MgCdSi2Sb3As (P1)

MgCdSi2Sb3As was built from MgCdSi2As4 (I-4) by replacing 75% of the As by Sb in an ordered pattern.

HSE06: hybrid DFT (our DFT code), gave the structure
r2SCAN: meta-GGA DFT (our DFT code), relaxed for itself
PET-OMAD-S: machine-learned potential, relaxed for itself

Computing times, on virtual CPUs of a shared AMD EPYC server
Method | k-points | One run
HSE06 (our DFT code) | 3×3×3 | 2.8 min on 1 CPU
r2SCAN (our DFT code) | 6×6×6 | 3.7 min on 1 CPU
r2SCAN+rVV10 (VASP) | 6×6×6 | not given
Hartree-Fock (our DFT code) | 3×3×3 | 4.2 min on 1 CPU
PET-OMAD-S | n/a | under 1 s on 1 CPU
One run is the wall time to compute the 8-atom cell from scratch, at fixed geometry with those k-points, plus any analysis of its bands, orbitals and charges, which differs between methods. Semilocal runs correct the energies, forces and stresses of HSE06 (our DFT code) and Hartree-Fock (our DFT code) for a coarse k-mesh, and a single run's time leaves them out.

Spin-orbit coupling is left out of the properties listed below, though the crystal holds Sb. The HSE06 k-mesh is coarse, which can put its gap about 0.05 eV off.

data_MgCdSi2Sb3As
_symmetry_space_group_name_H-M 'P1'
_symmetry_Int_Tables_number 1
_cell_length_a 6.209
_cell_length_b 6.284
_cell_length_c 7.261
_cell_angle_alpha 115.6
_cell_angle_beta 114.3
_cell_angle_gamma 90.17
loop_
_atom_site_label
_atom_site_fract_x
_atom_site_fract_y
_atom_site_fract_z
Mg1 0.0215 0.9906 0.0167
Si1 0.4909 0.5151 0.0077
Si2 0.2567 0.757 0.4904
Sb1 0.8743 0.4104 0.2448
Sb2 0.1535 0.1264 0.7528
As1 0.3735 0.8378 0.2483
Sb3 0.5957 0.6308 0.7505
Cd1 0.7339 0.2319 0.4888

At 0 K, HSE06 finds no imaginary vibration at the zone centre. Its HSE06 energy of mixing from MgCdSi2As4 and MgCdSi2Sb4 in the I-4 structure is +12 meV/atom.

Property | HSE06 | r2SCAN | PET-OMAD-S
Band gap (eV) | 1.28 | 0.96 | n/a
Formation energy (eV/atom) | −0.111 | −0.108 | −0.019
Volume per atom (Å³) | 28.40 | 28.47 | 28.06
Bulk modulus (GPa) | n/a | n/a | 50

In HSE06 the gap is direct. Hartree-Fock typically makes a semiconductor's gap 5.9 eV too wide. Hartree-Fock in our DFT code disagrees on the band gap, giving 6.30 eV. PBEsol in our DFT code disagrees on the band gap, giving 0.60 eV.